Crystal record: In8N4P2SbAs (P1)

In8N4P2SbAs was built from In4N2PAs (Cm; itself made from InAs by substitution) by replacing 50% of the As by Sb in an ordered pattern.

We optimised the atoms and lattice with plane-wave r2SCAN in VASP. For comparison we relaxed it with PBEsol (VASP) and the machine-learned potential PET-MAD-S 1.6.

Computing times, on virtual CPUs of a shared AMD EPYC server
Method | k-points | One run
r2SCAN (VASP) | 5×5×5 | not given
r2SCAN (GPAW) | 5×5×5 | 28 min on 8 CPUs
PBEsol (VASP) | 5×5×5 | not given
PET-MAD-S 1.6 | n/a | under 1 s on 1 CPU
One run is the wall time to compute the 16-atom cell from scratch, at fixed geometry with those k-points, plus any analysis of its bands, orbitals and charges, which differs between methods.

The formation energy's elemental references include orthorhombic P. The density of states is a broadened average over interpolated bands, and can be 20% or more from the value at the Fermi level itself.

Method | Formation energy (eV/atom) | Volume per atom (Å³) | Bulk modulus (GPa) | Density of states within 0.4 eV of E_F (states/eV per atom)
r2SCAN | 0.045 | 21.61 | n/a | 0.16
PBEsol | 0.148 | 21.29 | n/a | 0.20
PET-MAD-S 1.6 | 0.030 | 21.48 | 79 | n/a

It has no band gap in r2SCAN.

At 0 K, PET-MAD-S 1.6 finds no imaginary vibration in a supercell of 32 atoms. In r2SCAN it is unstable against its elements.

The crystal is triclinic (P1). Its primitive cell in POSCAR format:
In8N4P2SbAs
1.0
-6.676 1.9301 -0.056
0.0044 7.7358 -0.0033
1.1601 3.8715 -6.6864
N P Sb As In
4 2 1 1 8
Direct
0.4958 0.502 0.244
0.4913 0.0061 0.2458
0.5011 0.4978 0.7573
0.5076 0.9939 0.7552
0.0065 0.9973 0.0017
0.0065 0.4992 0.0001
0.0181 0.4936 0.5035
0.0105 0.9959 0.5019
0.8292 0.3818 0.8237
0.8383 0.8842 0.8121
0.8227 0.3913 0.2873
0.8191 0.9095 0.2889
0.403 0.8658 0.067
0.3969 0.3672 0.0668
0.437 0.3534 0.574
0.4166 0.861 0.5707